Tetragonal WCr2PtN from first principles

The starting structure is a calculated one from the Alexandria database (agm001638815).

Our DFT code relaxed the cell in r2SCAN, with our DFT code's soft PAW datasets, plane waves to 500 eV, Gaussian smearing of 0.1 eV. A copy was also relaxed with the hybrid HSE06 (our DFT code) and PBEsol (our DFT code).

Computing times, on virtual CPUs of a shared AMD EPYC server
Method | k-points | One run
r2SCAN (our DFT code) | 8×8×4 | 2.2 min on 1 CPU
r2SCAN (VASP) | 8×8×4 | not given
PBEsol (our DFT code) | 8×8×4 | 75 s on 1 CPU
r2SCAN+SOC (VASP) | 8×8×4 | not given
SCAN (VASP) | 8×8×4 | not given
TM (VASP) | 8×8×4 | not given
HSE06 (our DFT code) | 8×8×4 | 92 s on 12 CPUs
HSE03 (VASP) | 5×5×2 | not given
PBEsol+DMFT (w2dynamics) | 14×14×14 | not given
One run is the wall time to compute the 10-atom cell from scratch, at fixed geometry with those k-points, plus any analysis of its bands, orbitals and charges, which differs between methods. DMFT's k-points and times are for primitive cells, which can have fewer atoms, and one run covers its bands and all the iterations of its loop.

r2SCAN tends to overstate a metal's moments. HSE06 tends to make a metal's bands too wide and its moments too large, so a GGA is often nearer to measurement. The density of states is a broadened average over interpolated bands, and can be 20% or more from the value at the Fermi level itself. Bulk WCr2PtN was computed with one antiparallel order, which can lower its symmetry. At its relaxed geometry under PBEsol, the parallel order ends about 20 meV per magnetic atom higher, and no other order was tried. That test may not hold for r2SCAN, which finds much larger moments.

The crystal is tetragonal, P4/mmm (No. 123), with a = 3.948 Å, c = 4.027 Å. Its sites are N 1b (0, 0, 1/2); Cr 2e (0, 1/2, 1/2); W 1a (0, 0, 0); Pt 1c (1/2, 1/2, 0).

At 0 K, the machine-learned potential MACE-MPA-0 finds no imaginary vibration in a supercell of 40 atoms.

Formation energy (eV/atom): r2SCAN gives −0.339, HSE06 gives −0.269, PBEsol gives −0.351
Volume per atom (Å³): r2SCAN gives 12.55, HSE06 gives 12.69, PBEsol gives 11.91
Bulk modulus (GPa): r2SCAN gives 238, PBEsol gives 272
Density of states within 0.4 eV of E_F (states/eV per atom): r2SCAN gives 0.73, HSE06 gives 0.50, PBEsol gives 0.93
Shear modulus (GPa): r2SCAN gives 131, PBEsol gives 154
Debye temperature from elasticity (K): r2SCAN gives 450, PBEsol gives 483

It has no band gap in r2SCAN, and the states at the Fermi level are mainly Cr d and W d. It has none in HSE06 either. Dynamical mean-field theory (PBEsol+DMFT in w2dynamics; U = 5.7 eV and J = 0.7 eV on Cr d; a static U of 6 eV on N p) describes the paramagnet at 600 K. Such results depend on U and J, and some true Mott insulators stay metals. The paramagnet is a metal whose quasiparticles are damped, so its mass enhancement is rough. It has a mass enhancement of 2.4 and unscreened d moments of up to 1.4 μB.